Computed properties of Ta9V3Nb2 (P1)

Ta9V3Nb2 was built from Ta6Nb (R-3) by replacing 25% of the Ta by V in an ordered pattern.

Our DFT code relaxed the cell in r2SCAN, with our DFT code's soft PAW datasets, plane waves to 500 eV, Gaussian smearing of 0.1 eV. A copy was also relaxed with the hybrid HSE06 (our DFT code), PBEsol (our DFT code) and the machine-learned potential PET-OMat-S.

Computing times, on virtual CPUs of a shared AMD EPYC server
Method | k-points | One run
r2SCAN (our DFT code) | 6×6×6 | 4.1 min on 2 CPUs
PBEsol (our DFT code) | 6×6×6 | 2.3 min on 2 CPUs
v2-sregTM (VASP) | 6×6×6 | not given
r2SCAN+SOC (our DFT code) | 6×6×6 | 3.8 min on 8 CPUs
HSE06 (our DFT code) | 6×6×6 | 4.4 min on 12 CPUs
PET-OMat-S | n/a | under 1 s on 1 CPU
One run is the wall time to compute the 14-atom cell from scratch, at fixed geometry with those k-points, plus any analysis of its bands, orbitals and charges, which differs between methods.

HSE06 tends to make a metal's bands too wide and its moments too large, so a GGA is often nearer to measurement. The density of states is a broadened average over interpolated bands, and can be 20% or more from the value at the Fermi level itself.

The crystal is triclinic (P1). Its primitive cell in fractional coordinates:
a, b, c = 5.626, 7.26, 7.263 Å; α, β, γ = 113.79°, 105.18°, 104.73°
Nb 0.002 0.0083 0.0046
Nb 0.4989 0.9989 0.9995
Ta 0.8621 0.1428 0.4294
Ta 0.3574 0.1421 0.4274
Ta 0.6474 0.859 0.5746
Ta 0.1393 0.8526 0.5619
Ta 0.7196 0.2988 0.8704
Ta 0.2829 0.6991 0.1411
Ta 0.9229 0.5724 0.7133
Ta 0.4216 0.5677 0.7185
Ta 0.5723 0.43 0.2738
V 0.2095 0.2864 0.8545
V 0.7892 0.7138 0.1445
V 0.075 0.4282 0.2866

At 0 K, PET-OMat-S finds no imaginary vibration in a supercell of 28 atoms. In r2SCAN it is unstable against its elements.

Property | Method and value
Formation energy (eV/atom) | r2SCAN gives 0.042, HSE06 gives 0.038, PBEsol gives 0.040, PET-OMat-S gives 0.037
Volume per atom (Å³) | r2SCAN gives 17.09, HSE06 gives 17.09, PBEsol gives 16.70, PET-OMat-S gives 17.35
Bulk modulus (GPa) | PET-OMat-S gives 180
Density of states within 0.4 eV of E_F (states/eV per atom) | r2SCAN gives 1.38, HSE06 gives 1.11, PBEsol gives 1.41

It has no band gap in r2SCAN, and the states at the Fermi level are mainly Ta d and V d. It has none in HSE06 either.